Relaxed structures from a DFT study of 2H-MoSe2 (P63/mmc) with N on 1.56% of the Se sites (5.0×10²⁰ cm⁻³); bulk layered crystal, periodic array of neutral dopants, at the undoped r2SCAN+rVV10 lattice

They can include metastable forms, forms that only their symmetry keeps from distorting, and reference structures, such as a clean host or a free molecule. Many lattices were held, and may come from another functional.

A doped cell (32 Mo, 1 N and 63 Se atoms, net moment 0.8 μB), relaxed in r2SCAN+rVV10 on the undoped crystal's lattice:
96
Lattice="0 0 -13.0926 6.6107 -11.45 0 -13.2214 0 0" pbc="T T T"
Se -4.953 -10.499 -11.468
Se -1.654 -10.494 -11.472
Se 1.654 -10.494 -11.472
Se 4.953 -10.499 -11.468
Se -6.611 -7.627 -11.468
Se -3.306 -7.634 -11.471
Se 0 -7.633 -11.472
Se 3.306 -7.634 -11.471
Se -8.264 -4.773 -11.472
Se -4.957 -4.773 -11.472
Se -1.652 -4.771 -11.472
Se 1.652 -4.771 -11.472
Se -9.918 -1.908 -11.472
Se -6.611 -1.908 -11.475
Se -3.303 -1.908 -11.472
Se 0 -1.908 -11.471
Mo -6.611 -9.542 -9.818
Mo -3.306 -9.541 -9.808
Mo 0 -9.542 -9.813
Mo 3.306 -9.541 -9.808
Mo -8.264 -6.68 -9.808
Mo -4.958 -6.68 -9.808
Mo -1.653 -6.68 -9.811
Mo 1.653 -6.68 -9.811
Mo -9.916 -3.817 -9.813
Mo -6.611 -3.817 -9.815
Mo -3.306 -3.817 -9.813
Mo 0 -3.816 -9.811
Mo -11.57 -0.954 -9.808
Mo -8.264 -0.954 -9.815
Mo -4.958 -0.954 -9.815
Mo -1.652 -0.954 -9.808
Se -4.964 -10.493 -8.15
Se -1.653 -10.497 -8.153
Se 1.653 -10.497 -8.153
Se 4.964 -10.493 -8.15
Se -6.611 -7.64 -8.15
Se 0 -7.634 -8.153
Se -8.263 -4.771 -8.153
Se -4.959 -4.771 -8.153
Se -1.653 -4.771 -8.153
Se 1.653 -4.771 -8.153
Se -9.915 -1.908 -8.153
Se -6.611 -1.908 -8.156
Se -3.306 -1.908 -8.153
Se -3.306 -7.634 -8.149
Se 3.306 -7.634 -8.149
Se 0 -1.908 -8.149
Se -6.611 -3.827 -4.953
Se -8.272 -0.949 -4.953
Se -4.949 -0.949 -4.953
Se -3.377 -9.546 -4.926
Se 0 -9.539 -4.95
Se 3.377 -9.546 -4.926
Se -8.224 -6.739 -4.926
Se -4.997 -6.739 -4.926
Se -1.66 -6.683 -4.947
Se 1.66 -6.683 -4.947
Se -9.919 -3.818 -4.95
Se -3.303 -3.818 -4.95
Se 0 -3.809 -4.947
Se -11.601 -0.89 -4.926
Se -1.621 -0.89 -4.926
N -6.611 -9.542 -4.168
Mo -1.661 -10.496 -3.292
Mo 1.661 -10.496 -3.292
Mo -3.309 -7.636 -3.281
Mo 0 -7.631 -3.291
Mo 3.309 -7.636 -3.281
Mo -8.259 -4.778 -3.292
Mo -4.962 -4.778 -3.292
Mo -1.651 -4.772 -3.291
Mo 1.651 -4.772 -3.291
Mo -9.92 -1.901 -3.292
Mo -6.611 -1.908 -3.298
Mo -3.301 -1.901 -3.292
Mo 0 -1.904 -3.281
Mo -5.079 -10.426 -3.234
Mo 5.079 -10.426 -3.234
Mo -6.611 -7.774 -3.234
Se -3.314 -9.547 -1.627
Se 0 -9.542 -1.639
Se 3.314 -9.547 -1.627
Se -8.255 -6.684 -1.627
Se -4.966 -6.684 -1.627
Se -1.652 -6.679 -1.627
Se 1.652 -6.679 -1.627
Se -9.916 -3.816 -1.639
Se -6.611 -3.818 -1.639
Se -3.306 -3.816 -1.639
Se 0 -3.818 -1.627
Se -8.264 -0.954 -1.639
Se -4.957 -0.954 -1.639
Se -11.568 -0.945 -1.627
Se -1.653 -0.945 -1.627
Se -6.611 -9.542 -1.386
